Relaxed structures: CuGaTe2

In CuGaTe2, one Ga atom in 10 was replaced by V or Ru. All runs used one cell of 40 atoms, in which the atoms and the lattice relaxed.

V substituting for Ga in CuGaTe2 (I-42d), 1 in 10, spin-polarized, relaxed in r2SCAN (our DFT code):
{"group": "I-4", "cell": {"a": 13.483, "c": 12.036}, "sites": [["Cu", "2b", 0, 0, 0.5], ["Cu", "2d", 0, 0.5, 0.75], ["Cu", "8g", 0.1002, 0.3, 0.0003], ["Cu", "8g", 0.1009, 0.8001, 0.2508], ["Ga", "2c", 0, 0.5, 0.25], ["Ga", "8g", 0.0992, 0.7991, 0.7492], ["Ga", "8g", 0.1, 0.2999, 0.4996], ["Te", "8g", 0.0455, 0.1476, 0.3747], ["Te", "8g", 0.0479, 0.6549, 0.1253], ["Te", "8g", 0.0524, 0.6448, 0.6241], ["Te", "8g", 0.0539, 0.1525, 0.8748], ["Te", "8g", 0.2461, 0.7477, 0.3751], ["V", "2a", 0, 0, 0]]}

V substituting for Ga in CuGaTe2 (I-42d), 1 in 10, spin-polarized, relaxed in PBEsol (our DFT code):
{"group": "I-4", "cell": {"a": 13.368, "c": 11.959}, "sites": [["Cu", "2b", 0, 0, 0.5], ["Cu", "2d", 0, 0.5, 0.75], ["Cu", "8g", 0.1006, 0.2997, 0.0005], ["Cu", "8g", 0.1008, 0.8003, 0.2501], ["Ga", "2c", 0, 0.5, 0.25], ["Ga", "8g", 0.0987, 0.7994, 0.7497], ["Ga", "8g", 0.0996, 0.2999, 0.4996], ["Te", "8g", 0.044, 0.1469, 0.3745], ["Te", "8g", 0.0471, 0.6562, 0.1251], ["Te", "8g", 0.0534, 0.6435, 0.6243], ["Te", "8g", 0.055, 0.1515, 0.8768], ["Te", "8g", 0.2447, 0.7475, 0.3747], ["V", "2a", 0, 0, 0]]}

V substituting for Ga in CuGaTe2 (I-42d), 1 in 10, spin-polarized, relaxed in HSE06 (VASP):
{"group": "I-4", "cell": {"a": 13.532, "c": 12.042}, "sites": [["Cu", "2b", 0, 0, 0.5], ["Cu", "2d", 0, 0.5, 0.75], ["Cu", "8g", 0.1003, 0.2999, 0.0007], ["Cu", "8g", 0.1004, 0.7999, 0.2509], ["Ga", "2c", 0, 0.5, 0.25], ["Ga", "8g", 0.0999, 0.3001, 0.4997], ["Ga", "8g", 0.1, 0.799, 0.7488], ["Te", "8g", 0.0474, 0.1485, 0.3751], ["Te", "8g", 0.0486, 0.6531, 0.1253], ["Te", "8g", 0.0517, 0.6464, 0.624], ["Te", "8g", 0.052, 0.1523, 0.8742], ["Te", "8g", 0.2476, 0.7487, 0.375], ["V", "2a", 0, 0, 0]]}

Ru substituting for Ga in CuGaTe2 (I-42d), 1 in 10, spin-polarized, relaxed in r2SCAN (our DFT code):
{"group": "I-4", "cell": {"a": 13.458, "c": 11.996}, "sites": [["Cu", "2b", 0, 0, 0.5], ["Cu", "2d", 0, 0.5, 0.75], ["Cu", "8g", 0.1011, 0.8012, 0.2488], ["Cu", "8g", 0.1012, 0.2992, 0.0001], ["Ga", "2c", 0, 0.5, 0.25], ["Ga", "8g", 0.0963, 0.8002, 0.7519], ["Ga", "8g", 0.0991, 0.2996, 0.4994], ["Ru", "2a", 0, 0, 0], ["Te", "8g", 0.0452, 0.1472, 0.3736], ["Te", "8g", 0.0475, 0.655, 0.1246], ["Te", "8g", 0.0531, 0.645, 0.6248], ["Te", "8g", 0.0549, 0.1483, 0.8809], ["Te", "8g", 0.2462, 0.7488, 0.3738]]}

Ru substituting for Ga in CuGaTe2 (I-42d), 1 in 10, spin-polarized, relaxed in PBEsol (our DFT code):
{"group": "I-4", "cell": {"a": 13.342, "c": 11.94}, "sites": [["Cu", "2b", 0, 0, 0.5], ["Cu", "2d", 0, 0.5, 0.75], ["Cu", "8g", 0.1011, 0.8007, 0.2488], ["Cu", "8g", 0.1016, 0.2985, 0.0004], ["Ga", "2c", 0, 0.5, 0.25], ["Ga", "8g", 0.0956, 0.8005, 0.7521], ["Ga", "8g", 0.0986, 0.2998, 0.4996], ["Ru", "2a", 0, 0, 0], ["Te", "8g", 0.0437, 0.1466, 0.3736], ["Te", "8g", 0.0466, 0.6564, 0.1243], ["Te", "8g", 0.0545, 0.6434, 0.625], ["Te", "8g", 0.0565, 0.147, 0.8822], ["Te", "8g", 0.2453, 0.7484, 0.3736]]}

Ru substituting for Ga in CuGaTe2 (I-42d), 1 in 10, spin-polarized, relaxed in HSE06 (our DFT code):
{"group": "I-4", "cell": {"a": 13.469, "c": 12.111}, "sites": [["Cu", "2b", 0, 0, 0.5], ["Cu", "2d", 0, 0.5, 0.75], ["Cu", "8g", 0.0998, 0.2945, 0.998], ["Cu", "8g", 0.101, 0.799, 0.2522], ["Ga", "2c", 0, 0.5, 0.25], ["Ga", "8g", 0.0985, 0.8009, 0.7486], ["Ga", "8g", 0.0988, 0.3017, 0.5003], ["Ru", "2a", 0, 0, 0], ["Te", "8g", 0.0467, 0.1495, 0.3762], ["Te", "8g", 0.0474, 0.6538, 0.1246], ["Te", "8g", 0.0521, 0.1445, 0.8743], ["Te", "8g", 0.0543, 0.646, 0.6244], ["Te", "8g", 0.2487, 0.2507, 0.1249]]}
